Cubic Eu3Pd4Ge4 from first principles

The starting structure is that of Na3Pt4Ge4 (I-43m), with Na replaced by Eu, and Pt replaced by Pd.

VASP relaxed the atoms and the lattice in PBE+U, with PBE PAW potentials (Ge_d, Pd, Eu), a 520 eV cutoff, Gaussian smearing of 0.1 eV, U = 6 eV on Eu f and 5×5×5 k-points along the computed cell's own vectors. The spins are collinear and spin–orbit coupling is left out, so no moment has an orbital part. An atom's moment is the part within a sphere round it, so the atoms' moments needn't add up to the cell's. In a test, a search of spin orders like the one below ended with antiparallel spins for three in four known antiferromagnets, and with parallel ones for seven in eight ferromagnets.

Computing times, on virtual CPUs of a shared Intel Xeon server
Method | k-points | Work | Runs | Total CPU time
PBE+U (VASP) | 5×5×5 | 1 cell of 11 atoms, relaxed | 6 | 50 h
A total includes any relaxation, mostly from another method's geometry, and further runs for band edges, spin states, other properties or references, whose cells and meshes can differ.

The PBE+U formation energy is against the pure elements, each relaxed by the same method, and has no fitted corrections. In a test on known compounds, such values lay typically 0.05 eV per atom from measured enthalpies, and over 0.18 in one case of ten. It doesn't show whether the crystal is stable against other compounds.

Net spin moment of the 11-atom cell: PBE+U gives 21.57 μB
Formation energy: PBE+U gives −0.668 eV/atom
Volume: PBE+U gives 22.16 Å³ per atom

In PBE+U the state given has parallel spins, and no gap or one of under 0.1 eV. Its spins started with sizes of 7 μB on Eu. The crystal was first relaxed from a start with parallel spins, and two other patterns of signs were then tried at that geometry. The first state is the one given. The nearest other had antiparallel spins that cancel, and lay within 1 meV per atom of Eu of it, above or below. So small a difference leaves the true order open. The relaxation kept the symmetry of the atoms and their starting spins. Any distortions of under 0.02 Å were then averaged out.

The crystal is cubic (I-43m). Its 11-atom cell in extended XYZ format, in Å:
11
Lattice="-3.9353 3.9353 3.9353 3.9353 -3.9353 3.9353 3.9353 3.9353 -3.9353" pbc="T T T"
Ge -1.447 1.447 1.447
Ge 1.447 1.447 -1.447
Ge 1.447 -1.447 1.447
Ge 2.488 2.488 2.488
Pd 2.843 -2.843 2.843
Pd 2.843 2.843 -2.843
Pd 1.092 1.092 1.092
Pd -2.843 2.843 2.843
Eu 0 0 3.935
Eu 3.935 0 0
Eu 0 3.935 0

Spin moments in μB, in the same order of atoms:
PBE+U: 0.01 0.01 0.01 0.01 0.02 0.02 0.02 0.02 6.74 6.74 6.74